Relaxed structures: Ti3Co2Cu

In Ti3Co2Cu, every Ti atom was replaced by Ni, Nb or Ta. Each began in the structure of Ti3Co2Cu, and the atoms and the lattice relaxed within its symmetry.

Ti3Co2Cu (P-3m1), spin-polarized, relaxed in r2SCAN+rVV10:
{"group": "P-3m1", "cell": {"a": 4.246, "c": 5.222}, "sites": [["Co", "2d", "1/3", "2/3", 0.6693], ["Cu", "1a", 0, 0, 0], ["Ti", "1b", 0, 0, 0.5], ["Ti", "2d", "1/3", "2/3", 0.173]]}

Ni3Co2Cu (P-3m1), spin-polarized, unstable to distortion according to a learned potential, relaxed in PBEsol:
{"group": "P-3m1", "cell": {"a": 3.922, "c": 4.795}, "sites": [["Co", "2d", "1/3", "2/3", 0.6513], ["Cu", "1a", 0, 0, 0], ["Ni", "1b", 0, 0, 0.5], ["Ni", "2d", "1/3", "2/3", 0.1556]]}

Ni3Co2Cu (P-3m1), spin-polarized, unstable to distortion according to a learned potential, relaxed in r2SCAN+rVV10:
{"group": "P-3m1", "cell": {"a": 3.951, "c": 4.84}, "sites": [["Co", "2d", "1/3", "2/3", 0.6783], ["Cu", "1a", 0, 0, 0], ["Ni", "1b", 0, 0, 0.5], ["Ni", "2d", "1/3", "2/3", 0.1797]]}

Nb3Co2Cu (P-3m1), relaxed in PBEsol:
{"group": "P-3m1", "cell": {"a": 4.27, "c": 5.305}, "sites": [["Co", "2d", "1/3", "2/3", 0.7718], ["Cu", "1a", 0, 0, 0], ["Nb", "1b", 0, 0, 0.5], ["Nb", "2d", "1/3", "2/3", 0.2736]]}

Nb3Co2Cu (P-3m1), relaxed in r2SCAN+rVV10:
{"group": "P-3m1", "cell": {"a": 4.28, "c": 5.324}, "sites": [["Co", "2d", "1/3", "2/3", 0.7743], ["Cu", "1a", 0, 0, 0], ["Nb", "1b", 0, 0, 0.5], ["Nb", "2d", "1/3", "2/3", 0.2736]]}

Ta3Co2Cu (P-3m1), relaxed in PBEsol:
{"group": "P-3m1", "cell": {"a": 4.301, "c": 5.254}, "sites": [["Co", "2d", "1/3", "2/3", 0.7621], ["Cu", "1a", 0, 0, 0], ["Ta", "1b", 0, 0, 0.5], ["Ta", "2d", "1/3", "2/3", 0.2651]]}

Ta3Co2Cu (P-3m1), relaxed in r2SCAN+rVV10:
{"group": "P-3m1", "cell": {"a": 4.307, "c": 5.256}, "sites": [["Co", "2d", "1/3", "2/3", 0.7638], ["Cu", "1a", 0, 0, 0], ["Ta", "1b", 0, 0, 0.5], ["Ta", "2d", "1/3", "2/3", 0.2662]]}

Ni3Co2Cu (P-3m1), held on the lattice of Ti3Co2Cu, spin-polarized, relaxed in r2SCAN:
{"group": "P-3m1", "cell": {"a": 4.26, "c": 5.238}, "sites": [["Co", "2d", "1/3", "2/3", 0.6793], ["Cu", "1a", 0, 0, 0], ["Ni", "1b", 0, 0, 0.5], ["Ni", "2d", "1/3", "2/3", 0.1899]]}

Ni3Co2Cu (P-3m1), held on the lattice of Ti3Co2Cu, spin-polarized, relaxed in PBEsol:
{"group": "P-3m1", "cell": {"a": 4.185, "c": 5.174}, "sites": [["Co", "2d", "1/3", "2/3", 0.6468], ["Cu", "1a", 0, 0, 0], ["Ni", "1b", 0, 0, 0.5], ["Ni", "2d", "1/3", "2/3", 0.1594]]}

Ni3Co2Cu (P-3m1), held on the lattice of Ti3Co2Cu, spin-polarized, relaxed in r2SCAN+rVV10:
{"group": "P-3m1", "cell": {"a": 4.246, "c": 5.223}, "sites": [["Co", "2d", "1/3", "2/3", 0.6793], ["Cu", "1a", 0, 0, 0], ["Ni", "1b", 0, 0, 0.5], ["Ni", "2d", "1/3", "2/3", 0.1888]]}
